Computed properties of Sr4CoAg3 (R-3m)

Sr4CoAg3 was modelled from Ca4RhAg3 (R-3m) by replacing Ca by Sr, then replacing Rh by Co.

The geometry is from r2SCAN (our DFT code, 500 eV cutoff) under symmetry constraints. Single-point runs followed with PBEsol+SOC (VASP). Values from the hybrid HSE06 (our DFT code) and PBEsol (our DFT code) follow a separate relaxation.

Computing times, on virtual CPUs of a shared AMD EPYC server
Method | k-points | One run
r2SCAN (our DFT code) | 9×9×9 | 3 min on 2 CPUs
PBEsol (our DFT code) | 9×9×9 | 2.2 min on 1 CPU
PBEsol+SOC (VASP) | 9×9×9 | not given
r2SCAN+rVV10 (our DFT code) | 9×9×9 | 90 s on 2 CPUs
HSE06 (our DFT code) | 7×7×7 | 68 s on 16 CPUs
PBEsol+DMFT (w2dynamics) | 8×8×8 | not given
One run is the wall time to compute the 8-atom cell from scratch, at fixed geometry with those k-points, plus any analysis of its bands, orbitals and charges, which differs between methods. DMFT's k-points and times are for primitive cells, which can have fewer atoms, and one run covers its bands and all the iterations of its loop.

r2SCAN tends to overstate a metal's moments. HSE06 tends to make a metal's bands too wide and its moments too large, so a GGA is often nearer to measurement. The density of states is a broadened average over interpolated bands, and can be 20% or more from the value at the Fermi level itself. Bulk Sr4CoAg3 was computed with parallel spins. At its relaxed geometry under PBEsol, the lower of two antiparallel starts ends about 20 meV per magnetic atom lower, so the moment, gap and stability given are not the ground state's. That test may not hold for r2SCAN, which finds much larger moments.

The crystal is trigonal, R-3m (No. 166, hexagonal axes), with a = 5.484 Å, c = 26.869 Å. Its sites are Sr 6c (0, 0, 0.1241), 6c (0, 0, 0.3742); Co 3a (0, 0, 0); Ag 3b (0, 0, 1/2), 6c (0, 0, 0.2510).

At 0 K, PBEsol finds no imaginary vibration at the zone centre.

Property | r2SCAN | HSE06 | PBEsol | PBEsol+SOC
Formation energy (eV/atom) | −0.020 | −0.109 | 0.034 | n/a
Spin moment per atom (μB) | 0.19 | 0.24 | 0.05 | 0.09
Volume per atom (Å³) | 29.16 | 30.78 | 26.72 | n/a
Bulk modulus (GPa) | 30 | n/a | 32 | n/a
Density of states at E_F (states/eV per atom) | 0.84 | 0.76 | 1.03 | 1.21
Shear modulus (GPa) | 15 | n/a | 17 | n/a
Debye temperature from elasticity (K) | 180 | n/a | 190 | n/a

It has no band gap in r2SCAN. It has none in HSE06 either. Local-orbital LDA in the program SIESTA disagrees on the volume per atom, giving 24.23 Å³. Dynamical mean-field theory (PBEsol+DMFT in w2dynamics; U = 7.3 eV and J = 0.88 eV on Co d) describes the paramagnet at 600 K. Such results depend on U and J. The paramagnet is a metal whose quasiparticles are damped, so its mass enhancement is rough. It has a mass enhancement of 2.8 and unscreened d moments of up to 1.5 μB.